Orthorhombic Ba2SrCaTe4 from first principles

This crystal was derived from Ba3CaTe4 (Cmmm) by replacing 33.3% of the Ba by Sr in an ordered pattern.

HSE06: hybrid DFT (our DFT code), gave the structure
r2SCAN: meta-GGA DFT (our DFT code), relaxed for itself
SevenNet-0: machine-learned potential, relaxed for itself
r2SCAN+D3(BJ): meta-GGA DFT (VASP), relaxed for itself

Computing times, on virtual CPUs of a shared AMD EPYC server
Method | k-points | One run
HSE06 (our DFT code) | 3×3×5 | 69 s on 2 CPUs
r2SCAN (our DFT code) | 3×3×5 | 57 s on 1 CPU
r2SCAN+D3(BJ) (VASP) | 3×3×5 | not given
TASK (GPAW) | 3×3×5 | not given
DD-RSH-CAM+SOC (our DFT code) | 2×2×3 | 5 min on 2 CPUs
SevenNet-0 | n/a | under 1 s on 1 CPU
One run is the wall time to compute the 8-atom cell from scratch, at fixed geometry with those k-points, plus any analysis of its bands, orbitals and charges, which differs between methods. One run of DD-RSH-CAM+SOC (our DFT code) leaves out the run for its permittivity.

Spin-orbit coupling is left out of the properties listed below, though the crystal holds Te.

The crystal is orthorhombic (Cmmm). Its primitive cell in POSCAR format:
Ba2SrCaTe4
1.0
-8.3502 -0.0013 0
2.7814 -7.8733 0
0 0 4.8242
Ca Te Sr Ba
1 4 1 2
Direct
0.5 0.5 0
0.2579 0.2579 0.5
0.7421 0.7421 0.5
0.7457 0.2543 0
0.2543 0.7457 0
0 0 0
0 0.5 0.5
0.5 0 0.5

Ba has 6 Te at 3.41 Å; Sr has 6 Te at 3.46 to 3.47 Å; Ca has 6 Te at 3.35 to 3.36 Å.

Property | HSE06 | r2SCAN | SevenNet-0 | r2SCAN+D3(BJ)
Band gap (eV) | 2.34 | 2.01 | n/a | 1.96
Formation energy (eV/atom) | −1.926 | −1.999 | −1.747 | −2.005
Volume per atom (Å³) | 39.65 | 39.90 | 39.89 | 39.19
Bulk modulus (GPa) | n/a | n/a | 29 | n/a
Harmonic-mean hole mass (m_e) | n/a | 0.39 | n/a | 0.39
Shear modulus (GPa) | n/a | n/a | 12 | n/a

In HSE06 the gap is direct. PBEsol+D3(BJ)-ATM in our DFT code disagrees on the band gap, giving 1.32 eV.

At 0 K, HSE06 finds no imaginary vibration at the zone centre. Its HSE06 energy of mixing from Ba3CaTe4 and Sr3CaTe4 in the Cmmm structure is +26 meV/atom.